U2Ru3Al (P63/mmc)

This crystal was built from U2Co3Al (P63/mmc) by replacing Co by Ru.

We optimised the atoms and lattice with plane-wave PBEsol in our DFT code, keeping the symmetry. We then ran the hybrid HSE06 (our DFT code) on the result. For comparison we relaxed it with the machine-learned potential SevenNet-0 and r2SCAN (our DFT code).

Computing times, on virtual CPUs of a shared AMD EPYC server
Method | k-points | One run
PBEsol (our DFT code) | 8×8×4 | 55 s on 1 CPU
OFR2 (VASP) | 8×8×4 | not given
r2SCAN (our DFT code) | 8×8×4 | 61 s on 1 CPU
HSE06 (our DFT code) | 8×8×4 | 2.6 min on 16 CPUs
SevenNet-0 | n/a | under 1 s on 1 CPU
One run is the wall time to compute the 12-atom cell from scratch, at fixed geometry with those k-points, plus any analysis of its bands, orbitals and charges, which differs between methods.

A machine-learned potential finds that this structure, once disturbed, distorts and gains at least 58 meV per atom. Spin-orbit coupling is strong in a 5f shell, and a method leaves it out unless its name or settings say otherwise. Spin-orbit coupling splits 5f bands by about 1 eV, so the gaps, masses and densities of states of a method without it are rough. PBEsol: Without a Hubbard U, the 5f levels lie too near the Fermi level, and PBEsol's volumes for magnetic 5f compounds are typically 4 to 5% below the measured ones. HSE06: A partly filled 5f shell can settle in one of several states, which need not be the lowest, nor the same in every cell. r2SCAN: A partly filled 5f shell can settle in one of several states, which need not be the lowest, nor the same in every cell. HSE06 tends to make a metal's bands too wide and its moments too large, so a GGA is often nearer to measurement. The density of states is a broadened average over interpolated bands, and can be 20% or more from the value at the Fermi level itself.

The crystal is hexagonal, P63/mmc (No. 194), with a = 5.528 Å, c = 7.436 Å. Its sites are Al 2a (0, 0, 0); Ru 6h (0.3434, 0.1717, 1/4); U 4f (1/3, 2/3, 0.070).

Method | Formation energy (eV/atom) | Volume per atom (Å³) | Density of states within 0.4 eV of E_F (states/eV per atom) | Highest phonon at Γ (cm⁻¹)
PBEsol | −0.302 | 16.40 | 1.66 | 443
HSE06 | n/a | n/a | 0.91 | n/a
SevenNet-0 | −0.378 | 17.70 | n/a | 339
r2SCAN | −0.389 | 16.74 | 1.49 | 432

It has no band gap in PBEsol, and the states at the Fermi level are mainly U f. It has none in HSE06 either.

At 0 K, PBEsol finds it unstable against strain.